Relaxed structures: GaN

Biaxial strain was applied to GaN in the (0001) plane. Positive strain is tensile. The atoms and the rest of the lattice relaxed, so that the only stress is the imposed one.

GaN (P63mc), +1.5% biaxial strain in the (0001) plane, relaxed in PBE (VASP):
{"group": "P6_3mc", "cell": {"a": 3.267, "c": 5.21}, "sites": [["Ga", "2b", "1/3", "2/3", 0.9975], ["N", "2b", "1/3", "2/3", 0.3775]]}

GaN (P63mc), +3% biaxial strain in the (0001) plane, relaxed in PBE (VASP):
{"group": "P6_3mc", "cell": {"a": 3.315, "c": 5.176}, "sites": [["Ga", "2b", "1/3", "2/3", 0.9961], ["N", "2b", "1/3", "2/3", 0.3789]]}

GaN (P63mc), +4.5% biaxial strain in the (0001) plane, relaxed in PBE (VASP):
{"group": "P6_3mc", "cell": {"a": 3.364, "c": 5.143}, "sites": [["Ga", "2b", "1/3", "2/3", 0.9948], ["N", "2b", "1/3", "2/3", 0.3802]]}

GaN (P63mc), +4.5% biaxial strain in the (0001) plane, other dimensions held, relaxed in PBE (VASP):
{"group": "P6_3mc", "cell": {"a": 3.364, "c": 5.244}, "sites": [["Ga", "2b", "1/3", "2/3", 0.9965], ["N", "2b", "1/3", "2/3", 0.3785]]}
